Relaxed structures: Y6ScInN8

Shear strain was applied to Y6ScInN8 between [001] and [010]. The strain is the decrease of the right angle between them, in hundredths of a radian. Indices refer to the conventional cell of the ordered crystal (C2/m). On the hexagonal axes of the simpler crystal in which Sc and In aren't told apart, [001] is of the type <10-10> and [010] is of the type <11-20>. Only the atoms relaxed in the strained cells.

Y6ScInN8 (C2/m), +1.8% shear strain between [001] and [010], relaxed in PBE (VASP):
{"group": "P-1", "cell": {"a": 3.426, "b": 5.946, "c": 11.274, "alpha": 95.17, "beta": 98.64, "gamma": 91.03}, "sites": [["In", "1a", 0, 0, 0], ["N", "2i", 0.0569, 0.6727, 0.1186], ["N", "2i", 0.1847, 0.0584, 0.3705], ["N", "2i", 0.3154, 0.4372, 0.6269], ["N", "2i", 0.4447, 0.8066, 0.8804], ["Sc", "1e", 0.5, 0.5, 0], ["Y", "2i", 0.1199, 0.3723, 0.2435], ["Y", "2i", 0.2502, 0.7499, 0.4996], ["Y", "2i", 0.3799, 0.128, 0.7573]]}

Y6ScInN8 (C2/m), +3.6% shear strain between [001] and [010], relaxed in PBE (VASP):
{"group": "P-1", "cell": {"a": 3.427, "b": 5.947, "c": 11.271, "alpha": 95.01, "beta": 98.55, "gamma": 92.06}, "sites": [["In", "1a", 0, 0, 0], ["N", "2i", 0.0546, 0.6726, 0.1186], ["N", "2i", 0.1842, 0.0584, 0.3705], ["N", "2i", 0.3173, 0.4371, 0.6269], ["N", "2i", 0.4492, 0.8065, 0.8804], ["Sc", "1e", 0.5, 0.5, 0], ["Y", "2i", 0.1181, 0.3722, 0.2435], ["Y", "2i", 0.2505, 0.7498, 0.4996], ["Y", "2i", 0.3811, 0.1281, 0.7573]]}

Y6ScInN8 (C2/m), +5.4% shear strain between [001] and [010], relaxed in PBE (VASP):
{"group": "P-1", "cell": {"a": 3.427, "b": 5.948, "c": 11.268, "alpha": 94.86, "beta": 98.46, "gamma": 93.09}, "sites": [["In", "1a", 0, 0, 0], ["N", "2i", 0.0525, 0.6725, 0.1187], ["N", "2i", 0.1838, 0.0583, 0.3705], ["N", "2i", 0.3193, 0.4371, 0.6268], ["N", "2i", 0.4537, 0.8063, 0.8804], ["Sc", "1e", 0.5, 0.5, 0], ["Y", "2i", 0.1164, 0.3721, 0.2434], ["Y", "2i", 0.2509, 0.7498, 0.4996], ["Y", "2i", 0.3822, 0.1282, 0.7572]]}
